Orthorhombic Hf5ZrC2N4 from first principles

Hf5ZrC2N4 was built from Zr3CN2 (I4/mmm; itself made from ZrN by substitution) by replacing 83.3% of the Zr by Hf in an ordered pattern.

PBE: plane-wave DFT (VASP), gave the structure
PET-MAD-S 1.6: machine-learned potential, relaxed for itself

Computing times, on virtual CPUs of a shared server
Method | k-points | One run
PBE (VASP) | 7×7×7 | 3.3 min on 4 CPUs
PET-MAD-S 1.6 | n/a | under 1 s on 1 CPU
One run is the wall time to compute the 12-atom cell from scratch, at fixed geometry with those k-points, plus any analysis of its bands, orbitals and charges, which differs between methods.

The density of states is a broadened average over interpolated bands, and can be 20% or more from the value at the Fermi level itself. In a related crystal, the density of states within 0.4 eV of E_F still moved on a denser k-mesh. The formation energy's elemental references include diamond-cubic C.

The crystal is orthorhombic, Cmmm (No. 65), with a = 4.578 Å, b = 13.794 Å, c = 4.577 Å. Its sites are C 2d (0, 0, 1/2), 2b (0, 1/2, 0); N 4i (0, 0.1706, 0), 4j (0, 0.3311, 1/2); Hf 4i (0, 0.3359, 0), 4j (0, 0.1642, 1/2), 2c (0, 1/2, 1/2); Zr 2a (0, 0, 0).

Formation energy (eV/atom): PBE gives −1.547, PET-MAD-S 1.6 gives −1.704
Volume per atom (Å³): PBE gives 12.04, PET-MAD-S 1.6 gives 12.03
Bulk modulus (GPa): PET-MAD-S 1.6 gives 219
Density of states within 0.4 eV of E_F (states/eV per atom): PBE gives 0.23

It has no band gap in PBE, and the states at the Fermi level are mainly Hf d.

At 0 K, PET-MAD-S 1.6 finds no imaginary vibration in a supercell of 48 atoms. Its PBE energy of mixing from Zr3CN2 and Hf3CN2 in the I4/mmm structure is +6 meV/atom.